Crystal record: Ga2Al2PBi3 (Amm2)

This crystal was derived from Ga2Al2PSb3 (Amm2; itself made from AlSb by substitution) by replacing Sb by Bi.

Structure relaxed by r2SCAN in our DFT code. Relaxed separately: PBEsol (our DFT code).

Computing times, on virtual CPUs of a shared AMD EPYC server
Method | k-points | One run
r2SCAN (our DFT code) | 9×5×5 | 81 s on 1 CPU
PBEsol (our DFT code) | 9×5×5 | 53 s on 1 CPU
r2SCAN+D4 (our DFT code) | 9×5×5 | 63 s on 1 CPU
TASK (VASP) | 9×5×5 | not given
HSE06 (our DFT code) | 9×5×5 | 67 s on 8 CPUs
One run is the wall time to compute the 8-atom cell from scratch, at fixed geometry with those k-points, plus any analysis of its bands, orbitals and charges, which differs between methods.

The formation energy's elemental references include orthorhombic P. For the thermal conductivity, force constants were fitted to randomly displaced supercells, with k-meshes of their own, for the phonons' Boltzmann equation with three-phonon, four-phonon and isotope scattering. The crystal is perfect, ordered and at its 0 K volume, and conduction and scattering by electrons are left out. With r2SCAN or PBEsol, half of about 90 measured crystals came within a fifth and nine in ten within a factor of 2, not counting the softest and most anharmonic, for which no value is given. Where a gap was too narrow for Born charges, long-range dipole forces are left out, which in tests changed a value by up to about 10%. A random alloy can conduct several times less than an ordered one, and tens of times less if its masses differ widely.

The crystal is orthorhombic (Amm2). Its primitive cell in fractional coordinates:
a, b, c = 4.336, 7.519, 7.519 Å; α, β, γ = 70.54°, 90°, 90°
Al 0 0.5338 0.9851
Al 0 0.9851 0.5338
P 0 0.8767 0.8767
Ga 0.5 0.9864 0.9864
Ga 0.5 0.4976 0.4976
Bi 0 0.3697 0.3697
Bi 0.5 0.3772 0.8736
Bi 0.5 0.8736 0.3772

At 0 K, r2SCAN finds no imaginary vibration at the zone centre.

Property | r2SCAN | PBEsol
Formation energy (eV/atom) | −0.076 | 0.020
Volume per atom (Å³) | 28.89 | 28.63
Mean lattice thermal conductivity at 300 K (W/(m K)) | 8.5 | 4.6
Bulk modulus (GPa) | n/a | 48

It has no band gap in r2SCAN. In VASP, PBEsol gives a mean lattice thermal conductivity at 300 K of 5.1 W/(m K) (while in our DFT code it gives 4.6 W/(m K)).